Relaxed structures: In2PSb

The P and Sb atoms of In2PSb were arranged in different patterns on the sites that they share. All patterns used one cell of 16 atoms with 8 of these sites, and the atoms and the lattice relaxed.

In2PSb (P-4m2), P-4m2 order with 67% unlike pairs, relaxed in PBE (Quantum ESPRESSO):
{"group": "P-4m2", "cell": {"a": 4.452, "c": 6.292}, "sites": [["In", "2g", 0, 0.5, 0.2753], ["P", "1c", 0.5, 0.5, 0.5], ["Sb", "1a", 0, 0, 0]]}

In2PSb (P-4m2), P-4m2 order with 50% unlike pairs, relaxed in PBE (Quantum ESPRESSO):
{"group": "P-4m2", "cell": {"a": 4.455, "c": 25.114}, "sites": [["In", "1a", 0, 0, 0], ["In", "1d", 0, 0, 0.5], ["In", "2e", 0, 0, 0.2507], ["In", "2f", 0.5, 0.5, 0.1383], ["In", "2f", 0.5, 0.5, 0.3885], ["P", "2g", 0, 0.5, 0.5556], ["P", "2g", 0, 0.5, 0.8056], ["Sb", "2g", 0, 0.5, 0.069], ["Sb", "2g", 0, 0.5, 0.3195]]}

In2PSb (P-4m2), P-4m2 order with 33% unlike pairs, relaxed in PBE (Quantum ESPRESSO):
{"group": "P-4m2", "cell": {"a": 4.458, "c": 25.072}, "sites": [["In", "2g", 0, 0.5, 0.0689], ["In", "2g", 0, 0.5, 0.2922], ["In", "2g", 0, 0.5, 0.5694], ["In", "2g", 0, 0.5, 0.8195], ["P", "2e", 0, 0, 0.125], ["P", "2f", 0.5, 0.5, 0.2363], ["Sb", "1b", 0.5, 0.5, 0], ["Sb", "1c", 0.5, 0.5, 0.5], ["Sb", "2e", 0, 0, 0.3617]]}
